Relaxed structures: W2Ir3Zn

One point defect at a time was put into W2Ir3Zn: W-on-Zn antisite; Ir vacancy (next to 4 Ir, 4 W and 4 Zn); N interstitial. The perfect cell has 24 atoms. Its lattice was held, and the atoms relaxed.

W2Ir3Zn (P4/mmm), relaxed in r2SCAN:
{"group": "P4/mmm", "cell": {"a": 2.801, "c": 11.08}, "sites": [["Ir", "1c", 0.5, 0.5, 0], ["Ir", "2h", 0.5, 0.5, 0.3394], ["W", "2g", 0, 0, 0.1753], ["Zn", "1b", 0, 0, 0.5]]}

A neutral W-on-Zn antisite in W2Ir3Zn (P4/mmm), 24-atom cell, relaxed in r2SCAN:
{"group": "I4/mmm", "cell": {"a": 5.603, "c": 22.159}, "sites": [["Ir", "8f", 0.25, 0.25, 0.25], ["Ir", "16m", 0.25, 0.25, 0.0796], ["W", "2a", 0, 0, 0], ["W", "4e", 0, 0, 0.1627], ["W", "4e", 0, 0, 0.3345], ["W", "8g", 0, 0.5, 0.1631], ["Zn", "2b", 0, 0, 0.5], ["Zn", "4c", 0, 0.5, 0]]}

A neutral W-on-Zn antisite in W2Ir3Zn (P4/mmm), 24-atom cell, relaxed in PBEsol:
{"group": "I4/mmm", "cell": {"a": 5.577, "c": 22.13}, "sites": [["Ir", "8f", 0.25, 0.25, 0.25], ["Ir", "16m", 0.25, 0.25, 0.42], ["W", "2a", 0, 0, 0], ["W", "4e", 0, 0, 0.1629], ["W", "4e", 0, 0, 0.3345], ["W", "8g", 0, 0.5, 0.1633], ["Zn", "2b", 0, 0, 0.5], ["Zn", "4c", 0, 0.5, 0]]}

A neutral Ir vacancy (next to 4 Ir, 4 W and 4 Zn) in W2Ir3Zn (P4/mmm), 24-atom cell, relaxed in r2SCAN:
{"group": "I4mm", "cell": {"a": 5.603, "c": 22.159}, "sites": [["Ir", "2a", 0, 0, 0.0803], ["Ir", "2a", 0, 0, 0.2519], ["Ir", "2a", 0, 0, 0.5811], ["Ir", "2a", 0, 0, 0.7531], ["Ir", "2a", 0, 0, 0.9211], ["Ir", "4b", 0, 0.5, 0.0793], ["Ir", "4b", 0, 0.5, 0.2501], ["Ir", "4b", 0, 0.5, 0.4194], ["W", "8c", 0.2483, 0.2483, 0.8383], ["W", "8c", 0.249, 0.249, 0.1621], ["Zn", "8c", 0.2439, 0.2439, 0.4985]]}

A neutral Ir vacancy (next to 4 Ir, 4 W and 4 Zn) in W2Ir3Zn (P4/mmm), 24-atom cell, relaxed in PBEsol:
{"group": "I4mm", "cell": {"a": 5.577, "c": 22.13}, "sites": [["Ir", "2a", 0, 0, 0.0803], ["Ir", "2a", 0, 0, 0.2516], ["Ir", "2a", 0, 0, 0.5814], ["Ir", "2a", 0, 0, 0.7531], ["Ir", "2a", 0, 0, 0.9209], ["Ir", "4b", 0, 0.5, 0.0796], ["Ir", "4b", 0, 0.5, 0.2502], ["Ir", "4b", 0, 0.5, 0.4193], ["W", "8c", 0.2486, 0.2486, 0.8382], ["W", "8c", 0.2491, 0.2491, 0.1623], ["Zn", "8c", 0.2435, 0.2435, 0.4984]]}

A neutral N interstitial in W2Ir3Zn (P4/mmm), 24-atom cell, relaxed in r2SCAN:
{"group": "I4mm", "cell": {"a": 5.603, "c": 22.159}, "sites": [["Ir", "2a", 0, 0, 0.0744], ["Ir", "2a", 0, 0, 0.244], ["Ir", "2a", 0, 0, 0.4164], ["Ir", "2a", 0, 0, 0.5645], ["Ir", "2a", 0, 0, 0.7521], ["Ir", "2a", 0, 0, 0.9148], ["Ir", "4b", 0, 0.5, 0.0733], ["Ir", "4b", 0, 0.5, 0.2454], ["Ir", "4b", 0, 0.5, 0.4145], ["N", "2a", 0, 0, 0.6568], ["W", "8c", 0.2395, 0.2395, 0.1564], ["W", "8c", 0.2489, 0.2489, 0.3331], ["Zn", "8c", 0.2463, 0.2463, 0.9932]]}

A neutral N interstitial in W2Ir3Zn (P4/mmm), 24-atom cell, relaxed in PBEsol:
{"group": "I4mm", "cell": {"a": 5.577, "c": 22.13}, "sites": [["Ir", "2a", 0, 0, 0.0747], ["Ir", "2a", 0, 0, 0.2439], ["Ir", "2a", 0, 0, 0.4161], ["Ir", "2a", 0, 0, 0.565], ["Ir", "2a", 0, 0, 0.7518], ["Ir", "2a", 0, 0, 0.9145], ["Ir", "4b", 0, 0.5, 0.0734], ["Ir", "4b", 0, 0.5, 0.2455], ["Ir", "4b", 0, 0.5, 0.4143], ["N", "2a", 0, 0, 0.6571], ["W", "8c", 0.2405, 0.2405, 0.1566], ["W", "8c", 0.249, 0.249, 0.3328], ["Zn", "8c", 0.2461, 0.2461, 0.9933]]}
